Crystal record: Pt7Ge2Si2 (P3m1)

Pt7Ge2Si2 was derived from Co7Ge2Si2 (P3m1; itself made from Co7Ge4 by substitution) by replacing Co by Pt.

Our DFT code relaxed the cell in LDA, with our DFT code's soft PAW datasets, plane waves to 420 eV, Gaussian smearing of 0.1 eV. A copy was also relaxed with the machine-learned potential SevenNet-l3i5.

Computing times, on virtual CPUs of a shared Intel Xeon (Granite Rapids) server
Method | k-points | One run
LDA (our DFT code) | 10×10×4 | 1.7 min on 2 CPUs
r2SCAN (VASP) | 10×10×4 | not given
SevenNet-l3i5 | n/a | under 1 s on 1 CPU
One run is the wall time to compute the 11-atom cell from scratch, at fixed geometry with those k-points, plus any analysis of its bands, orbitals and charges, which differs between methods.

An atom moved by 0.8 Å as the cell relaxed, so its bonds may not be those that it was built with. The cell's proportions changed by 32% as it relaxed. A machine-learned potential finds that this structure, once disturbed, distorts and gains at least 32 meV per atom. The density of states is a broadened average over interpolated bands, and can be 20% or more from the value at the Fermi level itself.

Property | Method and value
Formation energy (eV/atom) | LDA gives −0.445, SevenNet-l3i5 gives −0.439
Volume per atom (Å³) | LDA gives 15.71, SevenNet-l3i5 gives 16.62
Density of states within 0.4 eV of E_F (states/eV per atom) | LDA gives 0.26

It has no band gap in LDA. r2SCAN in our DFT code has no result, as its relaxation didn't settle in 14 steps.

At 0 K, SevenNet-l3i5 finds it unstable, with imaginary vibration at the zone centre (down to 49i cm⁻¹).

data_Pt7Ge2Si2
_symmetry_space_group_name_H-M 'P3m1'
_symmetry_Int_Tables_number 156
_cell_length_a 3.913
_cell_length_b 3.913
_cell_length_c 13.031
_cell_angle_alpha 90
_cell_angle_beta 90
_cell_angle_gamma 120
loop_
_atom_site_label
_atom_site_fract_x
_atom_site_fract_y
_atom_site_fract_z
Si1 0 0 0.2768
Si2 0.6667 0.3333 0.0235
Pt1 0.3333 0.6667 0.8856
Pt2 0.3333 0.6667 0.3443
Pt3 0.3333 0.6667 0.0876
Pt4 0.3333 0.6667 0.613
Pt5 0 0 0.4672
Pt6 0.6667 0.3333 0.7365
Pt7 0.6667 0.3333 0.2157
Ge1 0 0 0.8107
Ge2 0.6667 0.3333 0.5389